Relaxed structures: Li5CuO2S

In Li5CuO2S, one S atom in 4 was replaced by N, Cl or As. All runs used one cell of 36 atoms, in which the atoms and the lattice relaxed.

Li5CuO2S (P4/mmm), relaxed in PBE (VASP):
{"group": "P4/mmm", "cell": {"a": 3.841, "c": 7.73}, "sites": [["Cu", "1a", 0, 0, 0], ["Li", "1b", 0, 0, 0.5], ["Li", "4i", 0, 0.5, 0.279], ["O", "2g", 0, 0, 0.2362], ["S", "1d", 0.5, 0.5, 0.5]]}

N substituting for S in Li5CuO2S (P4/mmm), 1 in 4, spin-polarized, relaxed in PBE (VASP):
{"group": "I4/mmm", "cell": {"a": 7.611, "c": 15.263}, "sites": [["Cu", "8f", 0.25, 0.25, 0.25], ["Li", "8h", 0.2335, 0.2335, 0], ["Li", "16n", 0, 0.2306, 0.4005], ["Li", "16n", 0, 0.2602, 0.1154], ["N", "2b", 0, 0, 0.5], ["O", "16m", 0.2463, 0.2463, 0.3695], ["S", "2a", 0, 0, 0], ["S", "4c", 0, 0.5, 0]]}

Cl substituting for S in Li5CuO2S (P4/mmm), 1 in 4, spin-polarized, relaxed in PBE (VASP):
{"group": "I4/mmm", "cell": {"a": 7.752, "c": 15.21}, "sites": [["Cl", "2b", 0, 0, 0.5], ["Cu", "8f", 0.25, 0.25, 0.25], ["Li", "8h", 0.2423, 0.2423, 0], ["Li", "16n", 0, 0.2496, 0.1139], ["Li", "16n", 0, 0.2668, 0.3815], ["O", "16m", 0.2479, 0.2479, 0.3707], ["S", "2a", 0, 0, 0], ["S", "4c", 0, 0.5, 0]]}

As substituting for S in Li5CuO2S (P4/mmm), 1 in 4, spin-polarized, relaxed in PBE (VASP):
{"group": "I4/mmm", "cell": {"a": 7.687, "c": 15.685}, "sites": [["As", "2b", 0, 0, 0.5], ["Cu", "8f", 0.25, 0.25, 0.25], ["Li", "8h", 0.2484, 0.2484, 0], ["Li", "16n", 0, 0.2481, 0.1109], ["Li", "16n", 0, 0.2512, 0.3851], ["O", "16m", 0.247, 0.247, 0.1337], ["S", "2a", 0, 0, 0], ["S", "4c", 0, 0.5, 0]]}
